Relaxed structures: Cu12Zn3Sn

Hydrostatic pressure was applied to Cu12Zn3Sn. The atoms and the lattice relaxed at each pressure.

Cu12Zn3Sn (P4/mmm), relaxed in r2SCAN (VASP):
{"group": "P4/mmm", "cell": {"a": 3.716, "c": 14.466}, "sites": [["Cu", "1a", 0, 0, 0], ["Cu", "1b", 0, 0, 0.5], ["Cu", "2g", 0, 0, 0.2417], ["Cu", "4i", 0, 0.5, 0.1208], ["Cu", "4i", 0, 0.5, 0.3638], ["Sn", "1d", 0.5, 0.5, 0.5], ["Zn", "1c", 0.5, 0.5, 0], ["Zn", "2h", 0.5, 0.5, 0.2419]]}

Cu12Zn3Sn (P4/mmm), at 4 GPa, relaxed in r2SCAN (VASP):
{"group": "P4/mmm", "cell": {"a": 3.689, "c": 14.298}, "sites": [["Cu", "1a", 0, 0, 0], ["Cu", "1b", 0, 0, 0.5], ["Cu", "2g", 0, 0, 0.2416], ["Cu", "4i", 0, 0.5, 0.1208], ["Cu", "4i", 0, 0.5, 0.3639], ["Sn", "1d", 0.5, 0.5, 0.5], ["Zn", "1c", 0.5, 0.5, 0], ["Zn", "2h", 0.5, 0.5, 0.2418]]}

Cu12Zn3Sn (P4/mmm), at 4 GPa, relaxed in PBEsol (VASP):
{"group": "P4/mmm", "cell": {"a": 3.666, "c": 14.31}, "sites": [["Cu", "1a", 0, 0, 0], ["Cu", "1b", 0, 0, 0.5], ["Cu", "2g", 0, 0, 0.2419], ["Cu", "4i", 0, 0.5, 0.121], ["Cu", "4i", 0, 0.5, 0.3642], ["Sn", "1d", 0.5, 0.5, 0.5], ["Zn", "1c", 0.5, 0.5, 0], ["Zn", "2h", 0.5, 0.5, 0.2422]]}

Cu12Zn3Sn (P4/mmm), at 8 GPa, relaxed in r2SCAN (VASP):
{"group": "P4/mmm", "cell": {"a": 3.66, "c": 14.188}, "sites": [["Cu", "1a", 0, 0, 0], ["Cu", "1b", 0, 0, 0.5], ["Cu", "2g", 0, 0, 0.2417], ["Cu", "4i", 0, 0.5, 0.1208], ["Cu", "4i", 0, 0.5, 0.3639], ["Sn", "1d", 0.5, 0.5, 0.5], ["Zn", "1c", 0.5, 0.5, 0], ["Zn", "2h", 0.5, 0.5, 0.2418]]}

Cu12Zn3Sn (P4/mmm), at 8 GPa, relaxed in PBEsol (VASP):
{"group": "P4/mmm", "cell": {"a": 3.64, "c": 14.184}, "sites": [["Cu", "1a", 0, 0, 0], ["Cu", "1b", 0, 0, 0.5], ["Cu", "2g", 0, 0, 0.242], ["Cu", "4i", 0, 0.5, 0.121], ["Cu", "4i", 0, 0.5, 0.3643], ["Sn", "1d", 0.5, 0.5, 0.5], ["Zn", "1c", 0.5, 0.5, 0], ["Zn", "2h", 0.5, 0.5, 0.2423]]}

Cu12Zn3Sn (P4/mmm), at 16 GPa, relaxed in r2SCAN (VASP):
{"group": "P4/mmm", "cell": {"a": 3.611, "c": 13.999}, "sites": [["Cu", "1a", 0, 0, 0], ["Cu", "1b", 0, 0, 0.5], ["Cu", "2g", 0, 0, 0.2419], ["Cu", "4i", 0, 0.5, 0.1209], ["Cu", "4i", 0, 0.5, 0.3641], ["Sn", "1d", 0.5, 0.5, 0.5], ["Zn", "1c", 0.5, 0.5, 0], ["Zn", "2h", 0.5, 0.5, 0.2422]]}

Cu12Zn3Sn (P4/mmm), at 16 GPa, relaxed in PBEsol (VASP):
{"group": "P4/mmm", "cell": {"a": 3.596, "c": 13.969}, "sites": [["Cu", "1a", 0, 0, 0], ["Cu", "1b", 0, 0, 0.5], ["Cu", "2g", 0, 0, 0.242], ["Cu", "4i", 0, 0.5, 0.121], ["Cu", "4i", 0, 0.5, 0.3644], ["Sn", "1d", 0.5, 0.5, 0.5], ["Zn", "1c", 0.5, 0.5, 0], ["Zn", "2h", 0.5, 0.5, 0.2423]]}
